Relaxed structures: CaFeNiSi2

In CaFeNiSi2, one Fe atom in 5 was replaced by Cr, Zn or Mo. All runs used one cell of 25 atoms, in which the atoms and the lattice relaxed.

CaFeNiSi2 (I-4m2), relaxed in HSE12s:
{"group": "I-4m2", "cell": {"a": 3.908, "c": 9.709}, "sites": [["Ca", "2a", 0, 0, 0], ["Fe", "2c", 0, 0.5, 0.25], ["Ni", "2d", 0, 0.5, 0.75], ["Si", "4e", 0, 0, 0.3648]]}

Cr substituting for Fe in CaFeNiSi2 (I-4m2), 1 in 5, spin-polarized, relaxed in PBEsol:
{"group": "I-4", "cell": {"a": 8.669, "c": 9.893}, "sites": [["Ca", "2a", 0, 0, 0], ["Ca", "8g", 0.0987, 0.2999, 0.4975], ["Cr", "2d", 0, 0.5, 0.75], ["Fe", "8g", 0.1019, 0.8004, 0.2509], ["Ni", "2c", 0, 0.5, 0.25], ["Ni", "8g", 0.0979, 0.7972, 0.7486], ["Si", "4e", 0, 0, 0.368], ["Si", "8g", 0.1002, 0.2969, 0.1332], ["Si", "8g", 0.1024, 0.2943, 0.8773]]}

Cr substituting for Fe in CaFeNiSi2 (I-4m2), 1 in 5, spin-polarized, relaxed in r2SCAN (second run):
{"group": "I-4", "cell": {"a": 8.927, "c": 9.792}, "sites": [["Ca", "2a", 0, 0, 0], ["Ca", "8g", 0.0986, 0.3006, 0.4985], ["Cr", "2d", 0, 0.5, 0.75], ["Fe", "8g", 0.0981, 0.8008, 0.2496], ["Ni", "2c", 0, 0.5, 0.25], ["Ni", "8g", 0.0989, 0.7963, 0.7488], ["Si", "4e", 0, 0, 0.3671], ["Si", "8g", 0.102, 0.2991, 0.1354], ["Si", "8g", 0.1036, 0.2918, 0.8744]]}

Cr substituting for Fe in CaFeNiSi2 (I-4m2), 1 in 5, spin-polarized, relaxed in HSE06 (doubtful):
{"group": "I-4", "cell": {"a": 9.016, "c": 9.885}, "sites": [["Ca", "2a", 0, 0, 0], ["Ca", "8g", 0.0995, 0.3008, 0.4986], ["Cr", "2d", 0, 0.5, 0.75], ["Fe", "8g", 0.0971, 0.8022, 0.2493], ["Ni", "2c", 0, 0.5, 0.25], ["Ni", "8g", 0.0971, 0.796, 0.7474], ["Si", "4e", 0, 0, 0.3744], ["Si", "8g", 0.1019, 0.2934, 0.8785], ["Si", "8g", 0.1032, 0.298, 0.1269]]}

Zn substituting for Fe in CaFeNiSi2 (I-4m2), 1 in 5, relaxed in r2SCAN:
{"group": "I-4", "cell": {"a": 8.778, "c": 9.869}, "sites": [["Ca", "2a", 0, 0, 0], ["Ca", "8g", 0.0982, 0.2998, 0.5], ["Fe", "8g", 0.1002, 0.7984, 0.2508], ["Ni", "2c", 0, 0.5, 0.25], ["Ni", "8g", 0.0988, 0.8004, 0.7497], ["Si", "4e", 0, 0, 0.3675], ["Si", "8g", 0.1003, 0.2981, 0.1326], ["Si", "8g", 0.1063, 0.2885, 0.8749], ["Zn", "2d", 0, 0.5, 0.75]]}

Zn substituting for Fe in CaFeNiSi2 (I-4m2), 1 in 5, relaxed in PBEsol:
{"group": "I-4", "cell": {"a": 8.73, "c": 9.808}, "sites": [["Ca", "2a", 0, 0, 0], ["Ca", "8g", 0.0981, 0.3001, 0.5002], ["Fe", "8g", 0.1, 0.7982, 0.2514], ["Ni", "2c", 0, 0.5, 0.25], ["Ni", "8g", 0.0986, 0.8005, 0.7496], ["Si", "4e", 0, 0, 0.3693], ["Si", "8g", 0.1, 0.2979, 0.1313], ["Si", "8g", 0.1063, 0.2886, 0.8757], ["Zn", "2d", 0, 0.5, 0.75]]}

Zn substituting for Fe in CaFeNiSi2 (I-4m2), 1 in 5, relaxed in HSE06:
{"group": "I-4", "cell": {"a": 8.768, "c": 9.841}, "sites": [["Ca", "2a", 0, 0, 0], ["Ca", "8g", 0.0981, 0.2989, 0.4987], ["Fe", "8g", 0.1008, 0.7992, 0.2504], ["Ni", "2c", 0, 0.5, 0.25], ["Ni", "8g", 0.0989, 0.7991, 0.7497], ["Si", "4e", 0, 0, 0.3655], ["Si", "8g", 0.1005, 0.298, 0.1347], ["Si", "8g", 0.1072, 0.2859, 0.8763], ["Zn", "2d", 0, 0.5, 0.75]]}

Zn substituting for Fe in CaFeNiSi2 (I-4m2), 1 in 5, relaxed in HSE12s:
{"group": "I-4", "cell": {"a": 8.796, "c": 9.757}, "sites": [["Ca", "2a", 0, 0, 0], ["Ca", "8g", 0.0984, 0.2985, 0.4983], ["Fe", "8g", 0.1011, 0.8, 0.2504], ["Ni", "2c", 0, 0.5, 0.25], ["Ni", "8g", 0.0993, 0.799, 0.7501], ["Si", "4e", 0, 0, 0.3647], ["Si", "8g", 0.1009, 0.2985, 0.1357], ["Si", "8g", 0.1073, 0.2858, 0.8764], ["Zn", "2d", 0, 0.5, 0.75]]}

Mo substituting for Fe in CaFeNiSi2 (I-4m2), 1 in 5, relaxed in r2SCAN:
{"group": "I-4", "cell": {"a": 8.773, "c": 9.975}, "sites": [["Ca", "2a", 0, 0, 0], ["Ca", "8g", 0.0981, 0.2988, 0.496], ["Fe", "8g", 0.1018, 0.7997, 0.2521], ["Mo", "2d", 0, 0.5, 0.75], ["Ni", "2c", 0, 0.5, 0.25], ["Ni", "8g", 0.0997, 0.8005, 0.7489], ["Si", "4e", 0, 0, 0.365], ["Si", "8g", 0.0988, 0.2974, 0.1348], ["Si", "8g", 0.1041, 0.2899, 0.8767]]}

Mo substituting for Fe in CaFeNiSi2 (I-4m2), 1 in 5, relaxed in PBEsol:
{"group": "I-4", "cell": {"a": 8.714, "c": 9.923}, "sites": [["Ca", "2a", 0, 0, 0], ["Ca", "8g", 0.098, 0.2994, 0.496], ["Fe", "8g", 0.1023, 0.8001, 0.2527], ["Mo", "2d", 0, 0.5, 0.75], ["Ni", "2c", 0, 0.5, 0.25], ["Ni", "8g", 0.0991, 0.7999, 0.7484], ["Si", "4e", 0, 0, 0.3676], ["Si", "8g", 0.0986, 0.2968, 0.1339], ["Si", "8g", 0.1041, 0.2896, 0.8787]]}

Mo substituting for Fe in CaFeNiSi2 (I-4m2), 1 in 5, relaxed in HSE06:
{"group": "I-4", "cell": {"a": 8.784, "c": 9.895}, "sites": [["Ca", "2a", 0, 0, 0], ["Ca", "8g", 0.0981, 0.2981, 0.4953], ["Fe", "8g", 0.1019, 0.7994, 0.2521], ["Mo", "2d", 0, 0.5, 0.75], ["Ni", "2c", 0, 0.5, 0.25], ["Ni", "8g", 0.0999, 0.8002, 0.7493], ["Si", "4e", 0, 0, 0.3608], ["Si", "8g", 0.0984, 0.2972, 0.137], ["Si", "8g", 0.104, 0.2895, 0.8756]]}

Mo substituting for Fe in CaFeNiSi2 (I-4m2), 1 in 5, relaxed in HSE12s:
{"group": "I-4", "cell": {"a": 8.821, "c": 9.781}, "sites": [["Ca", "2a", 0, 0, 0], ["Ca", "8g", 0.0987, 0.298, 0.4956], ["Fe", "8g", 0.101, 0.7995, 0.252], ["Mo", "2d", 0, 0.5, 0.75], ["Ni", "2c", 0, 0.5, 0.25], ["Ni", "8g", 0.1003, 0.8012, 0.7493], ["Si", "4e", 0, 0, 0.3606], ["Si", "8g", 0.0987, 0.2979, 0.1382], ["Si", "8g", 0.104, 0.2897, 0.8733]]}
